Relaxed structures: Rh2Si

In Rh2Si, one Si atom in 8 was replaced by Al, Ga or Sn. All runs used one cell of 24 atoms, in which the atoms and the lattice relaxed.

Rh2Si (Pnma), relaxed in HSE06:
{"group": "Pnma", "cell": {"a": 5.379, "b": 3.904, "c": 7.379}, "sites": [["Rh", "4c", 0.028, 0.25, 0.1986], ["Rh", "4c", 0.1601, 0.25, 0.57], ["Si", "4c", 0.2186, 0.25, 0.8948]]}

Al substituting for Si in Rh2Si (Pnma), 1 in 8, relaxed in r2SCAN:
24
Lattice="-5.3888 3.9429 -0.0017 5.3888 3.9429 0.0017 -0.0023 3.9429 -7.4323" pbc="T T T"
Rh -1.845 8.871 -6.97
Rh 3.553 8.871 -6.918
Si 1.192 4.929 -6.638
Si 1.156 8.871 -6.63
Rh -0.154 6.903 -5.947
Rh -0.154 10.84 -5.947
Rh -2.852 6.848 -5.231
Rh 2.537 6.952 -5.229
Si -1.495 4.929 -4.498
Al -1.566 8.871 -4.501
Rh 0.905 4.929 -4.238
Rh 0.885 8.871 -4.212
Rh -0.854 2.989 -3.173
Rh -0.854 6.868 -3.173
Si 1.547 2.967 -2.959
Si 1.547 6.891 -2.959
Rh -2.572 4.929 -2.237
Rh 2.827 4.929 -2.183
Rh 0.131 0.986 -1.471
Rh 0.148 4.929 -1.474
Si -1.176 2.955 -0.776
Si -1.176 6.902 -0.776
Rh -3.573 2.957 -0.525
Rh 1.816 2.958 -0.523

Al substituting for Si in Rh2Si (Pnma), 1 in 8, relaxed in PBEsol:
24
Lattice="-5.3199 3.9391 -0.0016 5.3199 3.9391 0.0016 -0.0022 3.9391 -7.441" pbc="T T T"
Rh -1.813 8.863 -6.976
Rh 3.524 8.863 -6.929
Si 1.145 4.924 -6.656
Si 1.119 8.863 -6.647
Rh -0.153 6.899 -5.929
Rh -0.153 10.827 -5.929
Rh -2.815 6.846 -5.261
Rh 2.505 6.941 -5.259
Si -1.51 4.924 -4.493
Al -1.561 8.863 -4.499
Rh 0.896 4.924 -4.244
Rh 0.892 8.863 -4.213
Rh -0.853 2.986 -3.179
Rh -0.853 6.862 -3.179
Si 1.554 2.965 -2.97
Si 1.554 6.882 -2.97
Rh -2.537 4.924 -2.21
Rh 2.792 4.924 -2.166
Rh 0.132 0.985 -1.501
Rh 0.145 4.924 -1.501
Si -1.136 2.953 -0.769
Si -1.136 6.895 -0.769
Rh -3.54 2.953 -0.523
Rh 1.78 2.956 -0.521

Al substituting for Si in Rh2Si (Pnma), 1 in 8, relaxed in HSE06:
24
Lattice="-5.3308 3.9221 -0.0026 5.3308 3.9221 0.0026 -0.0036 3.9221 -7.435" pbc="T T T"
Rh -1.821 8.825 -6.972
Rh 3.521 8.825 -6.92
Si 1.161 4.903 -6.647
Si 1.126 8.825 -6.641
Rh -0.159 6.868 -5.936
Rh -0.159 10.781 -5.936
Rh -2.828 6.817 -5.246
Rh 2.503 6.91 -5.243
Si -1.505 4.903 -4.491
Al -1.557 8.825 -4.497
Rh 0.894 4.903 -4.238
Rh 0.889 8.825 -4.213
Rh -0.853 2.974 -3.174
Rh -0.853 6.832 -3.174
Si 1.547 2.951 -2.968
Si 1.547 6.854 -2.968
Rh -2.54 4.903 -2.222
Rh 2.8 4.903 -2.173
Rh 0.135 0.981 -1.485
Rh 0.152 4.903 -1.489
Si -1.145 2.94 -0.769
Si -1.145 6.865 -0.769
Rh -3.542 2.941 -0.526
Rh 1.789 2.943 -0.524

Ga substituting for Si in Rh2Si (Pnma), 1 in 8, relaxed in r2SCAN:
24
Lattice="-5.415 3.9405 0.0028 5.415 3.9405 -0.0028 0.0038 3.9405 -7.4229" pbc="T T T"
Rh -1.849 8.866 -6.969
Rh 3.573 8.866 -6.913
Si 1.206 4.926 -6.635
Si 1.183 8.866 -6.618
Rh -0.145 6.891 -5.952
Rh -0.145 10.841 -5.952
Rh -2.866 6.841 -5.213
Rh 2.549 6.951 -5.216
Si -1.497 4.926 -4.491
Ga -1.561 8.866 -4.502
Rh 0.896 4.926 -4.236
Rh 0.9 8.866 -4.204
Rh -0.849 2.988 -3.161
Rh -0.849 6.863 -3.161
Si 1.542 2.963 -2.948
Si 1.542 6.888 -2.948
Rh -2.581 4.926 -2.235
Rh 2.841 4.926 -2.188
Rh 0.134 0.985 -1.461
Rh 0.153 4.926 -1.471
Si -1.189 2.953 -0.777
Si -1.189 6.898 -0.777
Rh -3.585 2.953 -0.521
Rh 1.83 2.958 -0.524

Ga substituting for Si in Rh2Si (Pnma), 1 in 8, relaxed in PBEsol:
24
Lattice="-5.3375 3.9378 0.002 5.3375 3.9378 -0.002 0.0028 3.9378 -7.4359" pbc="T T T"
Rh -1.812 8.86 -6.977
Rh 3.538 8.86 -6.927
Si 1.155 4.922 -6.657
Si 1.14 8.86 -6.64
Rh -0.145 6.89 -5.934
Rh -0.145 10.831 -5.934
Rh 2.513 6.941 -5.25
Rh -2.825 6.841 -5.248
Si -1.512 4.922 -4.488
Ga -1.558 8.86 -4.501
Rh 0.887 4.922 -4.244
Rh 0.904 8.86 -4.21
Rh -0.85 2.986 -3.169
Rh -0.85 6.859 -3.169
Si 1.548 2.962 -2.961
Si 1.548 6.882 -2.961
Rh -2.542 4.922 -2.207
Rh 2.802 4.922 -2.173
Rh 0.135 0.984 -1.494
Rh 0.149 4.922 -1.501
Si -1.145 2.952 -0.77
Si -1.145 6.893 -0.77
Rh -3.548 2.95 -0.52
Rh 1.79 2.956 -0.522

Ga substituting for Si in Rh2Si (Pnma), 1 in 8, relaxed in HSE06:
24
Lattice="-5.3525 3.9215 0.0009 5.3525 3.9215 -0.0009 0.0013 3.9215 -7.4296" pbc="T T T"
Rh -1.824 8.823 -6.979
Rh 3.537 8.823 -6.918
Si 1.172 4.902 -6.646
Si 1.149 8.823 -6.632
Rh -0.152 6.86 -5.942
Rh -0.152 10.786 -5.942
Rh -2.843 6.81 -5.234
Rh 2.51 6.916 -5.235
Si -1.507 4.902 -4.487
Ga -1.554 8.823 -4.504
Rh 0.886 4.902 -4.239
Rh 0.906 8.823 -4.205
Rh -0.847 2.976 -3.161
Rh -0.847 6.828 -3.161
Si 1.544 2.95 -2.959
Si 1.544 6.854 -2.959
Rh -2.547 4.902 -2.219
Rh 2.813 4.902 -2.176
Rh 0.136 0.98 -1.478
Rh 0.158 4.902 -1.488
Si -1.156 2.94 -0.769
Si -1.156 6.864 -0.769
Rh -3.554 2.939 -0.525
Rh 1.799 2.944 -0.526

Sn substituting for Si in Rh2Si (Pnma), 1 in 8, relaxed in r2SCAN:
24
Lattice="-5.4719 3.9595 -0.0089 5.4719 3.9595 0.0089 -0.0124 3.9595 -7.4709" pbc="T T T"
Rh -1.915 8.909 -7.084
Rh 3.596 8.909 -6.962
Si 1.195 4.949 -6.689
Si 1.195 8.909 -6.658
Rh -0.159 6.915 -6.021
Rh -0.159 10.903 -6.021
Rh -2.935 6.805 -5.265
Rh 2.537 7.053 -5.256
Si -1.485 4.949 -4.54
Sn -1.614 8.909 -4.541
Rh 0.917 4.949 -4.264
Rh 0.923 8.909 -4.207
Rh -0.834 3.051 -3.152
Rh -0.834 6.848 -3.152
Si 1.545 2.976 -2.946
Si 1.545 6.923 -2.946
Rh -2.62 4.949 -2.268
Rh 2.856 4.949 -2.148
Rh 0.13 0.99 -1.456
Rh 0.169 4.949 -1.447
Si -1.213 2.966 -0.784
Si -1.213 6.933 -0.784
Rh -3.623 2.97 -0.534
Rh 1.848 2.969 -0.525

Sn substituting for Si in Rh2Si (Pnma), 1 in 8, relaxed in PBEsol:
24
Lattice="-5.3832 3.9587 -0.0083 5.3832 3.9587 0.0083 -0.0114 3.9587 -7.4881" pbc="T T T"
Rh -1.871 8.907 -7.089
Rh 3.559 8.907 -6.981
Si 1.139 4.948 -6.717
Si 1.149 8.907 -6.687
Rh -0.156 6.92 -6.002
Rh -0.156 10.894 -6.002
Rh -2.885 6.813 -5.307
Rh 2.498 7.042 -5.299
Si -1.507 4.948 -4.536
Sn -1.599 8.907 -4.54
Rh 0.899 4.948 -4.276
Rh 0.934 8.907 -4.213
Rh -0.835 3.049 -3.162
Rh -0.835 6.847 -3.162
Si 1.551 2.977 -2.963
Si 1.551 6.919 -2.963
Rh -2.573 4.948 -2.235
Rh 2.811 4.948 -2.137
Rh 0.131 0.99 -1.496
Rh 0.16 4.948 -1.481
Si -1.162 2.966 -0.775
Si -1.162 6.931 -0.775
Rh -3.58 2.97 -0.534
Rh 1.803 2.968 -0.525

Sn substituting for Si in Rh2Si (Pnma), 1 in 8, relaxed in HSE06:
24
Lattice="-5.4033 3.9393 -0.0086 5.4033 3.9393 0.0086 -0.0118 3.9393 -7.4786" pbc="T T T"
Rh -1.878 8.863 -7.09
Rh 3.557 8.863 -6.968
Si 1.162 4.924 -6.703
Si 1.16 8.863 -6.675
Rh -0.165 6.881 -6.008
Rh -0.165 10.845 -6.008
Rh -2.906 6.776 -5.286
Rh 2.497 7.012 -5.277
Si -1.501 4.924 -4.531
Sn -1.602 8.863 -4.547
Rh 0.901 4.924 -4.267
Rh 0.926 8.863 -4.205
Rh -0.832 3.033 -3.155
Rh -0.832 6.815 -3.155
Si 1.547 2.961 -2.956
Si 1.547 6.887 -2.956
Rh -2.58 4.924 -2.248
Rh 2.833 4.924 -2.147
Rh 0.135 0.985 -1.474
Rh 0.177 4.924 -1.473
Si -1.175 2.953 -0.776
Si -1.175 6.896 -0.776
Rh -3.588 2.954 -0.536
Rh 1.815 2.955 -0.528
